Relaxed structures: Zr2Pt2Se5Te3

A uniaxial stress strained Zr2Pt2Se5Te3 along [100]. Positive strain is tensile. Indices refer to the conventional cell of the ordered crystal (Pm). The atoms and the rest of the lattice relaxed, so that the only stress is the imposed one.

Zr2Pt2Se5Te3 (Pm), relaxed in r2SCAN+rVV10 (VASP):
{"group": "Pm", "cell": {"a": 6.292, "b": 3.828, "c": 12.59, "beta": 92.78}, "sites": [["Pt", "1b", 0.4662, 0.5, 0.0059], ["Pt", "1b", 0.534, 0.5, 0.495], ["Se", "1a", 0.3576, 0, 0.3917], ["Se", "1a", 0.6427, 0, 0.1127], ["Se", "1a", 0.6733, 0, 0.6175], ["Se", "1b", 0.1813, 0.5, 0.1578], ["Se", "1b", 0.8217, 0.5, 0.3447], ["Te", "1a", 0.3273, 0, 0.8685], ["Te", "1b", 0.1911, 0.5, 0.6142], ["Te", "1b", 0.8122, 0.5, 0.8864], ["Zr", "1a", 0.0413, 0, 0.0307], ["Zr", "1a", 0.9513, 0, 0.4748]]}

Zr2Pt2Se5Te3 (Pm), -1.6% uniaxial strain along [100], relaxed in r2SCAN+rVV10 (VASP):
{"group": "Pm", "cell": {"a": 6.19, "b": 3.843, "c": 12.65, "beta": 93.57}, "sites": [["Pt", "1b", 0.4623, 0.5, 0.0058], ["Pt", "1b", 0.5377, 0.5, 0.4952], ["Se", "1a", 0.3589, 0, 0.3916], ["Se", "1a", 0.6414, 0, 0.1127], ["Se", "1a", 0.6772, 0, 0.6182], ["Se", "1b", 0.1792, 0.5, 0.1579], ["Se", "1b", 0.8232, 0.5, 0.3447], ["Te", "1a", 0.3236, 0, 0.8679], ["Te", "1b", 0.1944, 0.5, 0.6149], ["Te", "1b", 0.8089, 0.5, 0.8857], ["Zr", "1a", 0.0412, 0, 0.0303], ["Zr", "1a", 0.9521, 0, 0.4749]]}

Zr2Pt2Se5Te3 (Pm), -1.6% uniaxial strain along [100], relaxed in rev-vdW-DF2 (VASP):
{"group": "Pm", "cell": {"a": 6.142, "b": 3.842, "c": 12.473, "beta": 95.11}, "sites": [["Pt", "1b", 0.4465, 0.5, 0.0057], ["Pt", "1b", 0.5531, 0.5, 0.4964], ["Se", "1a", 0.3623, 0, 0.3905], ["Se", "1a", 0.6383, 0, 0.1141], ["Se", "1a", 0.6953, 0, 0.6251], ["Se", "1b", 0.1732, 0.5, 0.1631], ["Se", "1b", 0.8284, 0.5, 0.3395], ["Te", "1a", 0.3067, 0, 0.8609], ["Te", "1b", 0.2081, 0.5, 0.6172], ["Te", "1b", 0.7939, 0.5, 0.883], ["Zr", "1a", 0.0392, 0, 0.0294], ["Zr", "1a", 0.955, 0, 0.4752]]}

Zr2Pt2Se5Te3 (Pm), -0.8% uniaxial strain along [100], relaxed in r2SCAN+rVV10 (VASP):
{"group": "Pm", "cell": {"a": 6.241, "b": 3.835, "c": 12.623, "beta": 93.21}, "sites": [["Pt", "1b", 0.4636, 0.5, 0.0058], ["Pt", "1b", 0.5365, 0.5, 0.4951], ["Se", "1a", 0.3587, 0, 0.3917], ["Se", "1a", 0.6417, 0, 0.1127], ["Se", "1a", 0.676, 0, 0.6179], ["Se", "1b", 0.18, 0.5, 0.1578], ["Se", "1b", 0.8227, 0.5, 0.3448], ["Te", "1a", 0.3246, 0, 0.8682], ["Te", "1b", 0.1936, 0.5, 0.6145], ["Te", "1b", 0.8097, 0.5, 0.8861], ["Zr", "1a", 0.0407, 0, 0.0305], ["Zr", "1a", 0.9522, 0, 0.4749]]}

Zr2Pt2Se5Te3 (Pm), -0.8% uniaxial strain along [100], relaxed in rev-vdW-DF2 (VASP):
{"group": "Pm", "cell": {"a": 6.192, "b": 3.833, "c": 12.446, "beta": 94.78}, "sites": [["Pt", "1b", 0.4474, 0.5, 0.0058], ["Pt", "1b", 0.5522, 0.5, 0.4962], ["Se", "1a", 0.3621, 0, 0.3905], ["Se", "1a", 0.6387, 0, 0.1141], ["Se", "1a", 0.6943, 0, 0.6249], ["Se", "1b", 0.1741, 0.5, 0.1632], ["Se", "1b", 0.8278, 0.5, 0.3394], ["Te", "1a", 0.3075, 0, 0.8611], ["Te", "1b", 0.2074, 0.5, 0.6167], ["Te", "1b", 0.7945, 0.5, 0.8835], ["Zr", "1a", 0.039, 0, 0.0295], ["Zr", "1a", 0.9551, 0, 0.4752]]}

Zr2Pt2Se5Te3 (Pm), +0.8% uniaxial strain along [100], relaxed in r2SCAN+rVV10 (VASP):
{"group": "Pm", "cell": {"a": 6.342, "b": 3.822, "c": 12.559, "beta": 92.47}, "sites": [["Pt", "1b", 0.4681, 0.5, 0.006], ["Pt", "1b", 0.5324, 0.5, 0.4948], ["Se", "1a", 0.357, 0, 0.3917], ["Se", "1a", 0.6435, 0, 0.1127], ["Se", "1a", 0.6719, 0, 0.6172], ["Se", "1b", 0.1825, 0.5, 0.1577], ["Se", "1b", 0.8208, 0.5, 0.3447], ["Te", "1a", 0.3286, 0, 0.8689], ["Te", "1b", 0.1899, 0.5, 0.6138], ["Te", "1b", 0.8134, 0.5, 0.8867], ["Zr", "1a", 0.0412, 0, 0.0309], ["Zr", "1a", 0.9509, 0, 0.4748]]}

Zr2Pt2Se5Te3 (Pm), +0.8% uniaxial strain along [100], relaxed in rev-vdW-DF2 (VASP):
{"group": "Pm", "cell": {"a": 6.292, "b": 3.818, "c": 12.375, "beta": 93.91}, "sites": [["Pt", "1b", 0.4511, 0.5, 0.0062], ["Pt", "1b", 0.5486, 0.5, 0.4958], ["Se", "1a", 0.3612, 0, 0.3903], ["Se", "1a", 0.6398, 0, 0.1143], ["Se", "1a", 0.6898, 0, 0.6243], ["Se", "1b", 0.176, 0.5, 0.1633], ["Se", "1b", 0.8263, 0.5, 0.3392], ["Te", "1a", 0.3117, 0, 0.8617], ["Te", "1b", 0.2034, 0.5, 0.6158], ["Te", "1b", 0.7983, 0.5, 0.8844], ["Zr", "1a", 0.0396, 0, 0.0298], ["Zr", "1a", 0.954, 0, 0.475]]}

Zr2Pt2Se5Te3 (Pm), +1.6% uniaxial strain along [100], relaxed in r2SCAN+rVV10 (VASP):
{"group": "Pm", "cell": {"a": 6.393, "b": 3.816, "c": 12.528, "beta": 92.18}, "sites": [["Pt", "1b", 0.4699, 0.5, 0.006], ["Pt", "1b", 0.5307, 0.5, 0.4947], ["Se", "1a", 0.3564, 0, 0.3917], ["Se", "1a", 0.6442, 0, 0.1127], ["Se", "1a", 0.6705, 0, 0.6169], ["Se", "1b", 0.1836, 0.5, 0.1576], ["Se", "1b", 0.82, 0.5, 0.3447], ["Te", "1a", 0.3298, 0, 0.8692], ["Te", "1b", 0.1888, 0.5, 0.6134], ["Te", "1b", 0.8145, 0.5, 0.887], ["Zr", "1a", 0.0409, 0, 0.0312], ["Zr", "1a", 0.9507, 0, 0.4747]]}

Zr2Pt2Se5Te3 (Pm), +1.6% uniaxial strain along [100], relaxed in rev-vdW-DF2 (VASP):
{"group": "Pm", "cell": {"a": 6.342, "b": 3.811, "c": 12.342, "beta": 93.54}, "sites": [["Pt", "1b", 0.4528, 0.5, 0.0063], ["Pt", "1b", 0.547, 0.5, 0.4956], ["Se", "1a", 0.3607, 0, 0.3902], ["Se", "1a", 0.6404, 0, 0.1144], ["Se", "1a", 0.6881, 0, 0.624], ["Se", "1b", 0.177, 0.5, 0.1634], ["Se", "1b", 0.8256, 0.5, 0.3391], ["Te", "1a", 0.3133, 0, 0.8619], ["Te", "1b", 0.2019, 0.5, 0.6154], ["Te", "1b", 0.7998, 0.5, 0.8848], ["Zr", "1a", 0.0398, 0, 0.0301], ["Zr", "1a", 0.9535, 0, 0.4749]]}

Zr2Pt2Se5Te3 (Pm), +1.6% uniaxial strain along [100], other dimensions held, relaxed in r2SCAN+rVV10 (VASP):
{"group": "Pm", "cell": {"a": 6.392, "b": 3.828, "c": 12.591, "beta": 92.85}, "sites": [["Pt", "1b", 0.4671, 0.5, 0.006], ["Pt", "1b", 0.5336, 0.5, 0.4946], ["Se", "1a", 0.3573, 0, 0.3922], ["Se", "1a", 0.6432, 0, 0.1121], ["Se", "1a", 0.6755, 0, 0.6163], ["Se", "1b", 0.1834, 0.5, 0.1569], ["Se", "1b", 0.8202, 0.5, 0.3455], ["Te", "1a", 0.3245, 0, 0.87], ["Te", "1b", 0.1944, 0.5, 0.6126], ["Te", "1b", 0.8091, 0.5, 0.8878], ["Zr", "1a", 0.0385, 0, 0.0312], ["Zr", "1a", 0.953, 0, 0.4748]]}

Zr2Pt2Se5Te3 (Pm), +1.6% uniaxial strain along [100], other dimensions held, relaxed in rev-vdW-DF2 (VASP):
{"group": "Pm", "cell": {"a": 6.342, "b": 3.826, "c": 12.407, "beta": 94.31}, "sites": [["Pt", "1b", 0.4498, 0.5, 0.0063], ["Pt", "1b", 0.5501, 0.5, 0.4955], ["Se", "1a", 0.3616, 0, 0.3909], ["Se", "1a", 0.6395, 0, 0.1137], ["Se", "1a", 0.6935, 0, 0.6233], ["Se", "1b", 0.1767, 0.5, 0.1625], ["Se", "1b", 0.8259, 0.5, 0.3401], ["Te", "1a", 0.3075, 0, 0.8627], ["Te", "1b", 0.2081, 0.5, 0.6146], ["Te", "1b", 0.7938, 0.5, 0.8855], ["Zr", "1a", 0.0372, 0, 0.03], ["Zr", "1a", 0.9561, 0, 0.4751]]}
